Relaxed structures: AlB3P2Sb2

In AlB3P2Sb2, every Sb atom was replaced by As or Bi. Each began in the structure of AlB3P2Sb2, and the atoms and the lattice relaxed within its symmetry.

AlB3P2Sb2 (Cmm2), relaxed in r2SCAN-L (VASP):
{"group": "Cmm2", "cell": {"a": 7.177, "b": 7.319, "c": 5.193}, "sites": [["Al", "2b", 0, 0.5, 0.0466], ["B", "2a", 0, 0, 0.0299], ["B", "4c", 0.25, 0.25, 0.4692], ["P", "4e", 0, 0.2274, 0.2615], ["Sb", "4d", 0.2409, 0, 0.731]]}

AlB3P2Sb2 (Cmm2), relaxed in LAK (VASP):
{"group": "Cmm2", "cell": {"a": 7.247, "b": 7.38, "c": 5.245}, "sites": [["Al", "2b", 0, 0.5, 0.0448], ["B", "2a", 0, 0, 0.0319], ["B", "4c", 0.25, 0.25, 0.4691], ["P", "4e", 0, 0.2283, 0.2612], ["Sb", "4d", 0.2402, 0, 0.7313]]}

AlB3P2As2 (Cmm2), relaxed in PBEsol (our DFT code):
{"group": "Cmm2", "cell": {"a": 6.887, "b": 6.96, "c": 4.904}, "sites": [["Al", "2b", 0, 0.5, 0.0168], ["As", "4d", 0.2353, 0, 0.7312], ["B", "2a", 0, 0, 0.0111], ["B", "4c", 0.25, 0.25, 0.488], ["P", "4e", 0, 0.2293, 0.2668]]}

AlB3P2As2 (Cmm2), relaxed in r2SCAN-L (VASP):
{"group": "Cmm2", "cell": {"a": 6.921, "b": 6.985, "c": 4.925}, "sites": [["Al", "2b", 0, 0.5, 0.0156], ["As", "4d", 0.236, 0, 0.7325], ["B", "2a", 0, 0, 0.012], ["B", "4c", 0.25, 0.25, 0.4881], ["P", "4e", 0, 0.2309, 0.2656]]}

AlB3P2As2 (Cmm2), relaxed in LAK (VASP):
{"group": "Cmm2", "cell": {"a": 6.967, "b": 7.028, "c": 4.958}, "sites": [["Al", "2b", 0, 0.5, 0.0155], ["As", "4d", 0.236, 0, 0.7326], ["B", "2a", 0, 0, 0.0124], ["B", "4c", 0.25, 0.25, 0.4882], ["P", "4e", 0, 0.2313, 0.2653]]}

AlB3P2As2 (Cmm2), relaxed in HSE06 (our DFT code):
{"group": "Cmm2", "cell": {"a": 6.901, "b": 6.967, "c": 4.91}, "sites": [["Al", "2b", 0, 0.5, 0.0157], ["As", "4d", 0.2353, 0, 0.7317], ["B", "2a", 0, 0, 0.011], ["B", "4c", 0.25, 0.25, 0.4887], ["P", "4e", 0, 0.2301, 0.2663]]}

AlB3P2Bi2 (Cmm2), unstable to distortion according to a learned potential, relaxed in PBEsol (our DFT code):
{"group": "Cmm2", "cell": {"a": 6.583, "b": 7.575, "c": 5.675}, "sites": [["Al", "2b", 0, 0.5, 0.0769], ["B", "2a", 0, 0, 0.0902], ["B", "4c", 0.25, 0.25, 0.4479], ["Bi", "4d", 0.2426, 0, 0.7063], ["P", "4e", 0, 0.2228, 0.2622]]}

AlB3P2Bi2 (Cmm2), unstable to distortion according to a learned potential, relaxed in LDA (GPAW):
{"group": "Cmm2", "cell": {"a": 6.563, "b": 7.5, "c": 5.613}, "sites": [["Al", "2b", 0, 0.5, 0.0737], ["B", "2a", 0, 0, 0.0879], ["B", "4c", 0.25, 0.25, 0.4493], ["Bi", "4d", 0.2421, 0, 0.7075], ["P", "4e", 0, 0.2231, 0.2624]]}

AlB3P2Bi2 (Cmm2), unstable to distortion according to a learned potential, relaxed in r2SCAN-L (VASP):
{"group": "Cmm2", "cell": {"a": 6.656, "b": 7.491, "c": 5.817}, "sites": [["Al", "2b", 0, 0.5, 0.0593], ["B", "2a", 0, 0, 0.1033], ["B", "4c", 0.25, 0.25, 0.4472], ["Bi", "4d", 0.2374, 0, 0.7064], ["P", "4e", 0, 0.2278, 0.2651]]}

AlB3P2Bi2 (Cmm2), unstable to distortion according to a learned potential, relaxed in LAK (VASP):
{"group": "Cmm2", "cell": {"a": 6.712, "b": 7.546, "c": 5.926}, "sites": [["Al", "2b", 0, 0.5, 0.0581], ["B", "2a", 0, 0, 0.1106], ["B", "4c", 0.25, 0.25, 0.4448], ["Bi", "4d", 0.2368, 0, 0.7044], ["P", "4e", 0, 0.2284, 0.2664]]}

AlB3P2As2 (Cmm2), held on the lattice of AlB3P2Sb2, relaxed in r2SCAN (our DFT code):
{"group": "Cmm2", "cell": {"a": 7.172, "b": 7.323, "c": 5.192}, "sites": [["Al", "2b", 0, 0.5, 0.0141], ["As", "4d", 0.2367, 0, 0.733], ["B", "2a", 0, 0, 0.0115], ["B", "4c", 0.25, 0.25, 0.4893], ["P", "4e", 0, 0.2328, 0.2649]]}

AlB3P2As2 (Cmm2), held on the lattice of AlB3P2Sb2, relaxed in PBEsol (our DFT code):
{"group": "Cmm2", "cell": {"a": 7.101, "b": 7.302, "c": 5.167}, "sites": [["Al", "2b", 0, 0.5, 0.0162], ["As", "4d", 0.2362, 0, 0.7316], ["B", "2a", 0, 0, 0.0119], ["B", "4c", 0.25, 0.25, 0.4886], ["P", "4e", 0, 0.2314, 0.2658]]}

AlB3P2As2 (Cmm2), held on the lattice of AlB3P2Sb2, relaxed in r2SCAN-L (VASP):
{"group": "Cmm2", "cell": {"a": 7.176, "b": 7.32, "c": 5.193}, "sites": [["Al", "2b", 0, 0.5, 0.0147], ["As", "4d", 0.237, 0, 0.7332], ["B", "2a", 0, 0, 0.0122], ["B", "4c", 0.25, 0.25, 0.4888], ["P", "4e", 0, 0.233, 0.2646]]}

AlB3P2As2 (Cmm2), held on the lattice of AlB3P2Sb2, relaxed in LAK (VASP):
{"group": "Cmm2", "cell": {"a": 7.245, "b": 7.381, "c": 5.246}, "sites": [["Al", "2b", 0, 0.5, 0.0143], ["As", "4d", 0.2372, 0, 0.7335], ["B", "2a", 0, 0, 0.0121], ["B", "4c", 0.25, 0.25, 0.489], ["P", "4e", 0, 0.2334, 0.2643]]}

AlB3P2As2 (Cmm2), held on the lattice of AlB3P2Sb2, relaxed in HSE06 (our DFT code):
{"group": "Cmm2", "cell": {"a": 7.148, "b": 7.298, "c": 5.169}, "sites": [["Al", "2b", 0, 0.5, 0.0145], ["As", "4d", 0.2362, 0, 0.7323], ["B", "2a", 0, 0, 0.0114], ["B", "4c", 0.25, 0.25, 0.4894], ["P", "4e", 0, 0.2322, 0.2653]]}
